Crystal record: InAl2GaPSb3 (Cm)

InAl2GaPSb3 was built from InGa3PSb3 (R3m; itself made from GaSb by substitution) by replacing 66.7% of the Ga by Al in an ordered pattern.

Method
Structure relaxed by r2SCAN in a DFT program. Relaxed separately: the hybrid HSE06 and PBEsol.

Computing times, on virtual CPUs of a shared AMD EPYC server
Method | k-points | One run
r2SCAN | 6×6×6 | 1.7 min on 1 CPU
PBEsol | 6×6×6 | 70 s on 1 CPU
HSE06 | 3×3×3 | 96 s on 1 CPU
One run is the wall time to compute the 8-atom cell from scratch, at fixed geometry with those k-points, plus any analysis of its bands, orbitals and charges, which differs between methods. Semilocal runs correct the energies, forces and stresses of HSE06 for a coarse k-mesh, and a single run's time leaves them out.

Spin-orbit coupling is left out of the properties listed below, though the crystal holds Sb. The formation energy's elemental references include orthorhombic P. The hardness isn't simulated, but is estimated as 0.151 times the shear modulus, by Teter's empirical rule. In tests on known covalent crystals, that was typically within 20% of the measured hardness, and at times 50% off. It leaves out the hardening of real samples by alloying, dopants and other defects. The HSE06 k-mesh is coarse, which can put its gap about 0.05 eV off.

Structure
The crystal is monoclinic (Cm). Its primitive cell in POSCAR format:
InAl2GaPSb3
1.0
4.3002 2.4846 3.5285
-4.2856 2.4743 3.5181
-0.0017 -4.9664 3.5285
P Al Ga In Sb
1 2 1 1 3
Direct
0.7401 0.7435 0.7401
0.5163 0.5144 0.9832
0.9832 0.5144 0.5163
0.5105 0.9871 0.5105
0.9883 0.9852 0.9883
0.2598 0.7379 0.2598
0.7428 0.2588 0.259
0.259 0.2588 0.7428

Properties
Property | r2SCAN | HSE06 | PBEsol
Band gap (eV) | 0.51 | 0.82 | 0.21
Formation energy (eV/atom) | −0.280 | −0.284 | −0.141
Volume per atom (Å³) | 28.17 | 28.11 | 27.84
Bulk modulus (GPa) | n/a | n/a | 56
Vickers hardness estimate (GPa) | n/a | n/a | 4.4

In r2SCAN the gap is indirect; the valence edge is mainly Sb p.

Stability
At 0 K, r2SCAN finds no imaginary vibration at the zone centre.